Relaxed structures: NbNi3

In NbNi3, every Nb atom was replaced by Mo or Ta. Each began in the structure of NbNi3, and the atoms and the lattice relaxed within its symmetry.

MoNi3 (Pmmn), held on the lattice of NbNi3, relaxed in r2SCAN (VASP):
{"group": "Pmmn", "origin": 2, "cell": {"a": 4.217, "b": 5.063, "c": 4.511}, "sites": [["Mo", "2b", 0.25, 0.75, 0.3461], ["Ni", "2a", 0.25, 0.25, 0.3352], ["Ni", "4e", 0.25, 0.0011, 0.8404]]}

MoNi3 (Pmmn), held on the lattice of NbNi3, relaxed in PBEsol (VASP):
{"group": "Pmmn", "origin": 2, "cell": {"a": 4.194, "b": 5.043, "c": 4.492}, "sites": [["Mo", "2b", 0.25, 0.75, 0.3454], ["Ni", "2a", 0.25, 0.25, 0.3353], ["Ni", "4e", 0.25, 0.0011, 0.8399]]}

MoNi3 (Pmmn), held on the lattice of NbNi3, relaxed in LDA (SIESTA):
{"group": "Pmmn", "origin": 2, "cell": {"a": 4.158, "b": 5.006, "c": 4.457}, "sites": [["Mo", "2b", 0.25, 0.75, 0.3449], ["Ni", "2a", 0.25, 0.25, 0.3344], ["Ni", "4e", 0.25, 0.0011, 0.84]]}
